Relaxed structures: Zr3NO

One point defect at a time was put into Zr3NO: N vacancy; Zr vacancy; Zr interstitial. The perfect cell has 30 atoms. Its lattice was held, and the atoms relaxed.

A neutral N vacancy in Zr3NO (R-3), 30-atom cell, relaxed in r2SCAN:
29
Lattice="-2.8205 4.8853 0 2.8205 4.8853 0 0 0 -15.7014" pbc="T T T"
O 0 3.257 -15.611
Zr 0.946 4.921 -14.363
Zr -1.853 6.491 -14.363
Zr 0.906 8.13 -14.363
N 0 0 -13.144
N 0 6.514 -13.027
Zr -0.969 4.903 -11.8
Zr 1.879 6.48 -11.8
Zr -0.91 8.158 -11.8
O 0 3.257 -10.545
O 0 0 -10.384
Zr 0.941 1.661 -9.13
Zr -1.852 3.24 -9.13
Zr 0.911 4.869 -9.13
N 0 6.514 -7.913
N 0 3.257 -7.789
Zr -0.911 4.905 -6.566
Zr 1.848 6.529 -6.566
Zr -0.937 8.107 -6.566
O 0 0 -5.259
O 0 6.514 -5.168
Zr 0.93 1.653 -3.918
Zr -1.854 3.254 -3.918
Zr 0.924 4.864 -3.918
N 0 3.257 -2.687
Zr -0.956 1.7 -1.345
Zr 1.826 3.208 -1.345
Zr -0.871 4.863 -1.345
O 0 6.514 -0.067

A neutral N vacancy in Zr3NO (R-3), 30-atom cell, relaxed in PBEsol:
29
Lattice="-2.7931 4.8377 0 2.7931 4.8377 0 0 0 -15.6011" pbc="T T T"
O 0 3.225 -15.504
Zr 0.933 4.874 -14.276
Zr -1.832 6.43 -14.276
Zr 0.898 8.047 -14.276
N 0 0 -13.06
N 0 6.45 -12.943
Zr -0.963 4.855 -11.722
Zr 1.863 6.414 -11.722
Zr -0.9 8.082 -11.722
O 0 3.225 -10.484
O 0 0 -10.314
Zr 0.93 1.648 -9.075
Zr -1.831 3.208 -9.075
Zr 0.901 4.819 -9.075
N 0 6.45 -7.864
N 0 3.225 -7.741
Zr -0.902 4.861 -6.519
Zr 1.827 6.463 -6.519
Zr -0.925 8.026 -6.519
O 0 0 -5.224
O 0 6.45 -5.133
Zr 0.92 1.635 -3.898
Zr -1.837 3.223 -3.898
Zr 0.917 4.817 -3.898
N 0 3.225 -2.672
Zr -0.943 1.683 -1.334
Zr 1.807 3.179 -1.334
Zr -0.864 4.813 -1.334
O 0 6.45 -0.063

A neutral Zr vacancy in Zr3NO (R-3), 30-atom cell, relaxed in r2SCAN:
29
Lattice="-2.8205 4.8853 0 2.8205 4.8853 0 0 0 -15.7014" pbc="T T T"
O 0.001 3.268 -15.625
Zr 0.947 4.921 -14.368
Zr -1.849 6.499 -14.364
Zr 0.917 8.124 -14.366
N -2.806 4.884 -13.137
N 0.015 6.512 -13.023
Zr -0.916 1.586 -11.79
Zr -0.943 4.902 -11.809
Zr -0.879 8.155 -11.796
O 0.052 3.259 -10.548
O -2.812 4.877 -10.399
Zr -1.762 3.278 -9.155
Zr -1.789 6.496 -9.186
Zr 0.916 4.862 -9.077
N 0.04 6.625 -7.908
N 0.02 3.063 -7.777
Zr 1.818 3.166 -6.605
Zr 1.791 6.465 -6.58
O 2.621 4.822 -5.311
O 0.042 6.615 -5.125
Zr 0.901 1.608 -3.934
Zr -1.898 3.351 -3.88
Zr 0.901 4.909 -3.85
N -0.006 3.266 -2.671
N 2.797 4.913 -2.56
Zr -0.915 1.664 -1.349
Zr 1.84 3.288 -1.347
Zr -0.953 4.872 -1.333
O -0.003 6.522 -0.087

A neutral Zr vacancy in Zr3NO (R-3), 30-atom cell, relaxed in PBEsol:
29
Lattice="-2.7931 4.8377 0 2.7931 4.8377 0 0 0 -15.6011" pbc="T T T"
O -0.002 3.238 -15.524
Zr 0.935 4.877 -14.28
Zr -1.829 6.438 -14.275
Zr 0.903 8.043 -14.279
N -2.78 4.838 -13.052
N 0.014 6.449 -12.939
Zr -0.907 1.57 -11.708
Zr -0.939 4.851 -11.727
Zr -0.872 8.08 -11.717
O 0.051 3.225 -10.477
O -2.785 4.829 -10.32
Zr -1.744 3.242 -9.082
Zr -1.776 6.437 -9.112
Zr 0.916 4.807 -9.016
N 0.035 6.525 -7.868
N 0.022 3.066 -7.73
Zr -0.963 7.97 -6.555
Zr 1.777 6.42 -6.527
O 2.643 4.791 -5.274
O 0.018 6.516 -5.091
Zr 0.882 1.593 -3.915
Zr -1.89 3.314 -3.877
Zr 0.901 4.861 -3.847
N -0.013 3.235 -2.662
N 2.764 4.866 -2.547
Zr -0.911 1.654 -1.337
Zr 1.815 3.259 -1.339
Zr -0.947 4.823 -1.327
O -0.007 6.46 -0.093

A neutral Zr interstitial in Zr3NO (R-3), 30-atom cell, relaxed in r2SCAN:
31
Lattice="-2.8205 4.8853 0 2.8205 4.8853 0 0 0 -15.7014" pbc="T T T"
O -0.015 6.452 -15.69
O 0.007 3.221 -15.501
Zr 0.967 4.883 -14.327
Zr -1.824 6.478 -14.334
Zr 0.93 8.104 -14.341
N -2.775 4.879 -13.159
N 0.053 6.513 -13.022
Zr -0.871 1.619 -11.84
Zr -0.895 4.913 -11.835
Zr -0.833 8.172 -11.835
O 0.109 3.286 -10.629
O -2.723 4.93 -10.465
Zr -1.706 3.29 -9.259
Zr 1.029 4.944 -9.253
Zr -1.771 6.6 -9.258
N 0.134 6.583 -8.02
N 0.142 3.34 -7.918
Zr -0.692 8.314 -6.902
Zr -0.758 1.76 -6.691
Zr -0.781 5.043 -6.721
O -2.762 4.842 -5.503
O -1.558 7.02 -5.527
Zr 0.051 6.44 -4.09
Zr 1.215 4.07 -4.05
Zr -1.603 3.696 -3.924
Zr 0.221 1.425 -3.785
N -0.051 3.143 -2.423
N 2.734 4.74 -2.362
Zr -0.924 4.789 -1.263
Zr 1.822 3.158 -1.25
Zr 1.848 6.424 -1.19

A neutral Zr interstitial in Zr3NO (R-3), 30-atom cell, relaxed in PBEsol:
31
Lattice="-2.7931 4.8377 0 2.7931 4.8377 0 0 0 -15.6011" pbc="T T T"
O -0.016 6.383 -15.587
O 0.007 3.186 -15.403
Zr 0.919 8.02 -14.254
Zr 0.955 4.833 -14.235
Zr -1.804 6.412 -14.242
N -2.748 4.828 -13.072
N 0.052 6.446 -12.938
Zr -0.86 1.601 -11.766
Zr -0.89 4.862 -11.757
Zr -0.824 8.092 -11.755
O 0.106 3.252 -10.569
O -2.696 4.882 -10.396
Zr -1.687 3.26 -9.203
Zr 1.014 4.895 -9.201
Zr -1.754 6.54 -9.196
N 0.143 6.522 -7.978
N 0.138 3.319 -7.877
Zr -0.686 8.233 -6.858
Zr -0.773 5.004 -6.674
Zr -0.749 1.752 -6.641
O -2.737 4.802 -5.476
O -1.545 6.956 -5.487
Zr 0.047 6.364 -4.062
Zr 1.218 4.019 -4.022
Zr -1.578 3.68 -3.902
Zr 0.206 1.414 -3.764
N -0.05 3.117 -2.408
N 2.706 4.689 -2.339
Zr -0.92 4.74 -1.25
Zr 1.83 6.365 -1.18
Zr -0.991 7.954 -1.237
